Computed properties of LaCuSeSO8 (P3m1)

LaCuSeSO8 was built from LaAgS2O8 (P-3m1) by replacing 50% of the S by Se in an ordered pattern, then replacing Ag by Cu.

We optimised the atoms and lattice with plane-wave r2SCAN in VASP, keeping the symmetry. We then ran G0W0@r2SCAN (VASP) on the result. For comparison we relaxed it with PBEsol (GPAW).

Computing times, on virtual CPUs of a shared AMD EPYC server
Method | k-points | One run
r2SCAN (VASP) | 6×6×4 | not given
r2SCAN (GPAW) | 6×6×4 | 12 min on 8 CPUs
PBEsol (GPAW) | 6×6×4 | 3.1 min on 4 CPUs
SCAN (VASP) | 6×6×4 | not given
TPSSh (VASP) | 3×3×2 | not given
HSE06 (VASP) | 3×3×2 | not given
G0W0@r2SCAN (VASP) | 3×3×2 | not given
One run is the wall time to compute the 12-atom cell from scratch, at fixed geometry with those k-points, plus any analysis of its bands, orbitals and charges, which differs between methods.

A machine-learned potential finds that this structure, once disturbed, distorts and gains at least 40 meV per atom. The G0W0@r2SCAN gap is rough, as its basis and k-mesh aren't fully converged. The formation energy's elemental references include the S8 molecule.

Trigonal, P3m1 (No. 156), with a = 5.329 Å, c = 6.930 Å
O 1b (1/3, 2/3, 0.524), 1c (2/3, 1/3, 0.500), 3d (0.1614, 0.3228, 0.210), 3d (0.3622, 0.1811, 0.782)
Se 1b (1/3, 2/3, 0.282)
S 1c (2/3, 1/3, 0.715)
Cu 1a (0, 0, 0.999)
La 1a (0, 0, 0.505)

At 0 K, the machine-learned potential SevenNet-l3i5 finds it unstable, with imaginary vibration at the zone centre (down to 85i cm⁻¹).

Property | Method and value
Band gap (eV) | r2SCAN gives 0.92, G0W0@r2SCAN gives 2.36, PBEsol gives 0.66
Formation energy (eV/atom) | r2SCAN gives −1.638, PBEsol gives −1.507
Volume per atom (Å³) | r2SCAN gives 14.20, PBEsol gives 14.10
Harmonic-mean electron mass (m_e) | r2SCAN gives 0.618, PBEsol gives 0.571

In r2SCAN the gap is nearly direct; the valence edge is mainly Cu d. evGW@r2SCAN in the program VASP has no result, as its cycles of GW didn't settle.